Relaxed structures: SrCuSb

Biaxial strain was applied to SrCuSb in the (0001) plane. Positive strain is tensile. Indices refer to the conventional cell of the ordered crystal (P63/mmc). The atoms and the rest of the lattice relaxed, so that the only stress is the imposed one.

SrCuSb (P63/mmc), relaxed in vdW-DF2 (SIESTA):
{"group": "P6_3/mmc", "cell": {"a": 4.713, "c": 9.016}, "sites": [["Cu", "2d", "1/3", "2/3", 0.75], ["Sb", "2c", "1/3", "2/3", 0.25], ["Sr", "2a", 0, 0, 0]]}

SrCuSb (P63/mmc), +1% biaxial strain in the (0001) plane, relaxed in r2SCAN (VASP):
{"group": "P6_3/mmc", "cell": {"a": 4.559, "c": 8.834}, "sites": [["Cu", "2d", "1/3", "2/3", 0.75], ["Sb", "2c", "1/3", "2/3", 0.25], ["Sr", "2a", 0, 0, 0]]}

SrCuSb (P63/mmc), +1% biaxial strain in the (0001) plane, relaxed in PBEsol (Quantum ESPRESSO) (doubtful):
{"group": "P6_3/mmc", "cell": {"a": 4.512, "c": 8.629}, "sites": [["Cu", "2d", "1/3", "2/3", 0.75], ["Sb", "2c", "1/3", "2/3", 0.25], ["Sr", "2a", 0, 0, 0]]}

SrCuSb (P63/mmc), +1% biaxial strain in the (0001) plane, relaxed in vdW-DF2 (SIESTA):
{"group": "P6_3/mmc", "cell": {"a": 4.76, "c": 8.963}, "sites": [["Cu", "2d", "1/3", "2/3", 0.75], ["Sb", "2c", "1/3", "2/3", 0.25], ["Sr", "2a", 0, 0, 0]]}

SrCuSb (P63/mmc), +2% biaxial strain in the (0001) plane, relaxed in r2SCAN (VASP):
{"group": "P6_3/mmc", "cell": {"a": 4.604, "c": 8.776}, "sites": [["Cu", "2d", "1/3", "2/3", 0.75], ["Sb", "2c", "1/3", "2/3", 0.25], ["Sr", "2a", 0, 0, 0]]}

SrCuSb (P63/mmc), +2% biaxial strain in the (0001) plane, relaxed in PBEsol (Quantum ESPRESSO) (doubtful):
{"group": "P6_3/mmc", "cell": {"a": 4.557, "c": 8.562}, "sites": [["Cu", "2d", "1/3", "2/3", 0.75], ["Sb", "2c", "1/3", "2/3", 0.25], ["Sr", "2a", 0, 0, 0]]}

SrCuSb (P63/mmc), +2% biaxial strain in the (0001) plane, relaxed in vdW-DF2 (SIESTA):
{"group": "P6_3/mmc", "cell": {"a": 4.807, "c": 8.913}, "sites": [["Cu", "2d", "1/3", "2/3", 0.75], ["Sb", "2c", "1/3", "2/3", 0.25], ["Sr", "2a", 0, 0, 0]]}

SrCuSb (P63/mmc), +3% biaxial strain in the (0001) plane, relaxed in r2SCAN (VASP):
{"group": "P6_3/mmc", "cell": {"a": 4.649, "c": 8.718}, "sites": [["Cu", "2d", "1/3", "2/3", 0.75], ["Sb", "2c", "1/3", "2/3", 0.25], ["Sr", "2a", 0, 0, 0]]}

SrCuSb (P63/mmc), +3% biaxial strain in the (0001) plane, relaxed in PBEsol (Quantum ESPRESSO) (doubtful):
{"group": "P6_3/mmc", "cell": {"a": 4.601, "c": 8.505}, "sites": [["Cu", "2d", "1/3", "2/3", 0.75], ["Sb", "2c", "1/3", "2/3", 0.25], ["Sr", "2a", 0, 0, 0]]}

SrCuSb (P63/mmc), +3% biaxial strain in the (0001) plane, relaxed in vdW-DF2 (SIESTA):
{"group": "P6_3/mmc", "cell": {"a": 4.854, "c": 8.864}, "sites": [["Cu", "2d", "1/3", "2/3", 0.75], ["Sb", "2c", "1/3", "2/3", 0.25], ["Sr", "2a", 0, 0, 0]]}

SrCuSb (P63/mmc), +3% biaxial strain in the (0001) plane, other dimensions held, relaxed in r2SCAN (VASP):
{"group": "P6_3/mmc", "cell": {"a": 4.649, "c": 8.897}, "sites": [["Cu", "2d", "1/3", "2/3", 0.75], ["Sb", "2c", "1/3", "2/3", 0.25], ["Sr", "2a", 0, 0, 0]]}

SrCuSb (P63/mmc), +3% biaxial strain in the (0001) plane, other dimensions held, relaxed in PBEsol (Quantum ESPRESSO) (doubtful):
{"group": "P6_3/mmc", "cell": {"a": 4.601, "c": 8.724}, "sites": [["Cu", "2d", "1/3", "2/3", 0.75], ["Sb", "2c", "1/3", "2/3", 0.25], ["Sr", "2a", 0, 0, 0]]}

SrCuSb (P63/mmc), +3% biaxial strain in the (0001) plane, other dimensions held, relaxed in vdW-DF2 (SIESTA):
{"group": "P6_3/mmc", "cell": {"a": 4.854, "c": 9.016}, "sites": [["Cu", "2d", "1/3", "2/3", 0.75], ["Sb", "2c", "1/3", "2/3", 0.25], ["Sr", "2a", 0, 0, 0]]}
